Relaxed structures: TiO2

The outermost plane of O on both faces of a (001) film of TiO2 was replaced by S or Se. The film has 18 atoms in its cell. They relaxed, at the in-plane lattice that an earlier step gave it.

A (001) film of TiO2, about 14 Å thick, relaxed in PBEsol (Quantum ESPRESSO):
18
Lattice="5.911 0 0 0 3.7186 0 0 0 25.0802" pbc="T T F"
O 3.056 0.93 6.424
Ti 3.036 2.789 6.997
O 1.584 2.789 8.028
O 4.488 2.789 8.076
Ti 0.075 2.789 9.058
O 0.215 0.93 9.548
O 5.694 2.789 11.016
Ti 5.868 0.93 11.508
O 1.459 0.93 12.451
O 4.415 0.93 12.629
Ti 2.912 0.93 13.572
O 2.738 2.789 14.064
O 3.17 0.93 15.532
Ti 3.031 2.789 16.022
O 1.533 2.789 17.004
O 4.54 2.789 17.052
Ti 0.081 2.789 18.083
O 0.1 0.93 18.656

A (001) film of TiO2, about 14 Å thick, relaxed in LDA (CP2K):
18
Lattice="5.911 0 0 0 3.7186 0 0 0 25.0802" pbc="T T F"
O 3.019 0.93 6.565
Ti 3.016 2.789 7.111
O 4.474 2.789 8.147
O 1.583 2.789 8.156
Ti 0.059 2.789 9.123
O 0.125 0.93 9.587
O 5.806 2.789 11.068
Ti 5.904 0.93 11.535
O 1.489 0.93 12.485
O 4.444 0.93 12.595
Ti 2.949 0.93 13.546
O 2.85 2.789 14.012
O 3.081 0.93 15.493
Ti 3.014 2.789 15.957
O 1.518 2.789 16.933
O 4.538 2.789 16.925
Ti 0.061 2.789 17.969
O 0.064 0.93 18.515

A (001) film of TiO2, about 14 Å thick, with S for the outermost O, relaxed in PBEsol (Quantum ESPRESSO):
18
Lattice="5.911 0 0 0 3.7186 0 0 0 25.261" pbc="T T F"
S 3.047 0.93 5.767
Ti 3.033 2.789 7.091
O 1.594 2.789 8.144
O 4.494 2.789 8.153
Ti 0.073 2.789 9.149
O 0.192 0.93 9.632
O 5.705 2.789 11.112
Ti 5.87 0.93 11.6
O 1.467 0.93 12.538
O 4.422 0.93 12.723
Ti 2.915 0.93 13.661
O 2.75 2.789 14.149
O 3.147 0.93 15.629
Ti 3.029 2.789 16.112
O 1.538 2.789 17.108
O 4.55 2.789 17.117
Ti 0.077 2.789 18.17
S 0.092 0.93 19.494

A (001) film of TiO2, about 14 Å thick, with S for the outermost O, relaxed in LDA (CP2K):
18
Lattice="5.911 0 0 0 3.7186 0 0 0 25.261" pbc="T T F"
S 3.002 0.93 5.91
Ti 3.004 2.789 7.208
O 4.461 2.789 8.242
O 1.574 2.789 8.261
Ti 0.047 2.789 9.219
O 0.107 0.93 9.675
O 5.81 2.789 11.166
Ti 0.017 0.93 11.628
O 1.543 0.93 12.528
O 4.498 0.93 12.733
Ti 2.972 0.93 13.633
O 2.854 2.789 14.095
O 3.063 0.93 15.586
Ti 3.002 2.789 16.042
O 1.506 2.789 17.019
O 4.529 2.789 17
Ti 0.048 2.789 18.053
S 0.047 0.93 19.351

A (001) film of TiO2, about 14 Å thick, with Se for the outermost O, relaxed in PBEsol (Quantum ESPRESSO):
18
Lattice="5.911 0 0 0 3.7186 0 0 0 25.261" pbc="T T F"
Se 3.045 0.93 5.577
Ti 3.038 2.789 7.092
O 1.6 2.789 8.144
O 4.509 2.789 8.14
Ti 0.079 2.789 9.149
O 0.197 0.93 9.633
O 5.696 2.789 11.11
Ti 5.861 0.93 11.599
O 1.451 0.93 12.545
O 4.407 0.93 12.716
Ti 2.905 0.93 13.662
O 2.74 2.789 14.151
O 3.153 0.93 15.628
Ti 3.034 2.789 16.112
O 1.553 2.789 17.121
O 4.556 2.789 17.117
Ti 0.083 2.789 18.169
Se 0.09 0.93 19.684

A (001) film of TiO2, about 14 Å thick, with Se for the outermost O, relaxed in LDA (CP2K):
18
Lattice="5.911 0 0 0 3.7186 0 0 0 25.261" pbc="T T F"
Se 2.987 0.93 5.719
Ti 3.007 2.789 7.206
O 4.479 2.789 8.218
O 1.581 2.789 8.265
Ti 0.051 2.789 9.216
O 0.105 0.93 9.674
O 5.807 2.789 11.165
Ti 0.012 0.93 11.627
O 1.537 0.93 12.53
O 4.493 0.93 12.731
Ti 2.968 0.93 13.634
O 2.851 2.789 14.096
O 3.06 0.93 15.587
Ti 3.006 2.789 16.045
O 1.523 2.789 17.043
O 4.537 2.789 16.996
Ti 0.051 2.789 18.055
Se 0.031 0.93 19.542
